Crystal record: NaLiNb2O6 (Cmmm)

The starting structure is that of LiTaO3 (P4/mbm), with Ta replaced by Nb and half of the Li replaced by Na in one ordered arrangement.

The geometry is from PBE (Quantum ESPRESSO, 50 Ry cutoff) under symmetry constraints. Single-point runs followed with the hybrid HSE06@PBE (GPAW). Values from the machine-learned potential MACE-MPA-0 follow a separate relaxation.

Computing times, on virtual CPUs of a shared server
Method | k-points | One run
PBE (Quantum ESPRESSO) | 6×6×8 | 2.6 min on 4 CPUs
r2SCAN (VASP) | 6×6×8 | not given
HSE06@PBE (GPAW) | 4×4×5 | not given
MACE-MPA-0 | n/a | under 1 s on 1 CPU
One run is the wall time to compute the 10-atom cell from scratch, at fixed geometry with those k-points, plus any analysis of its bands, orbitals and charges, which differs between methods.

A machine-learned potential finds that this structure, once disturbed, distorts and gains at least 44 meV per atom. The HSE06@PBE k-mesh misses a band edge, which was reached by a step of 0.08 eV along the PBE bands.

Orthorhombic, Cmmm (No. 65), with a = 7.717 Å, b = 7.761 Å, c = 3.966 Å
Li 2c (0, 1/2, 1/2)
O 4f (1/4, 1/4, 1/2), 4i (0, 0.190, 0), 4g (0.313, 0, 0)
Na 2d (0, 0, 1/2)
Nb 4e (1/4, 1/4, 0)

Na has 8 O at 2.47 to 2.74 Å; Li has 8 O at 2.45 to 2.74 Å; Nb has 6 O at 1.98 to 2.00 Å.

At 0 K, MACE-MPA-0 finds it unstable, with imaginary vibration at the zone centre (down to 234i cm⁻¹).

Property | Method and value
Band gap (eV) | PBE gives 1.71, HSE06@PBE gives 3.55
Formation energy (eV/atom) | PBE gives −2.484, MACE-MPA-0 gives −2.546
Volume per atom (Å³) | PBE gives 11.88, MACE-MPA-0 gives 12.15
Bulk modulus (GPa) | MACE-MPA-0 gives 134
Harmonic-mean electron mass (m_e) | PBE gives 0.434

In PBE the gap is indirect; the valence edge is mainly O p; the conduction edge is mainly Nb d.